Orthorhombic Cu2SeSO8 from first principles

This crystal was derived from CuSeO4 (Cmcm) by replacing 50% of the Se by S in an ordered pattern.

How was it computed?
PBEsol: plane-wave DFT (VASP), gave the structure
PBE+U: local-orbital DFT (SIESTA; U = 5 eV on Cu 3d), at the PBEsol geometry
SevenNet-0: machine-learned potential, relaxed for itself

Computing times, on virtual CPUs of a shared server
Method | k-points | One run
PBEsol (VASP) | 6×6×4 | not given
PBE+U (SIESTA) | 6×6×4 | 3.2 min on 4 CPUs
HSE06+D3(BJ) (VASP) | 3×3×2 | not given
SevenNet-0 | n/a | under 1 s on 1 CPU
One run is the wall time to compute the 12-atom cell from scratch, at fixed geometry with those k-points, plus any analysis of its bands, orbitals and charges, which differs between methods.

A machine-learned potential finds that this structure, once disturbed, distorts and gains at least 16 meV per atom. The formation energy's elemental references include the S8 molecule. The spins were started parallel, and another order may lie lower.

Where are the atoms?
Orthorhombic, Amm2 (No. 38), with a = 6.479 Å, b = 5.385 Å, c = 7.873 Å
O 4c (0.190, 0, 0.753), 4c (0.281, 0, 0.239), 4e (1/2, 0.257, 0.473), 4d (0, 0.273, 0.038)
Cu 4c (0.244, 0, 0.998)
S 2a (0, 0, 0.650)
Se 2b (1/2, 0, 0.348)

Cu has 6 O at 1.92 to 2.18 Å; Se has 4 O at 1.66 to 1.69 Å; S has 4 O at 1.47 to 1.51 Å.

What does the calculation predict?
Property | Method and value
Band gap (eV) | PBEsol gives 0.00, PBE+U gives 0.52
Formation energy (eV/atom) | PBEsol gives −0.869, SevenNet-0 gives −0.814
Spin moment per atom (μB) | PBEsol gives 0.17, PBE+U gives 0.17
Volume per atom (Å³) | PBEsol gives 11.45, SevenNet-0 gives 12.15
Harmonic-mean electron mass (m_e) | PBE+U gives 0.833
Harmonic-mean hole mass (m_e) | PBE+U gives 1.55

It has no band gap in PBEsol.

What is known of its stability?
At 0 K, SevenNet-0 finds it unstable against strain.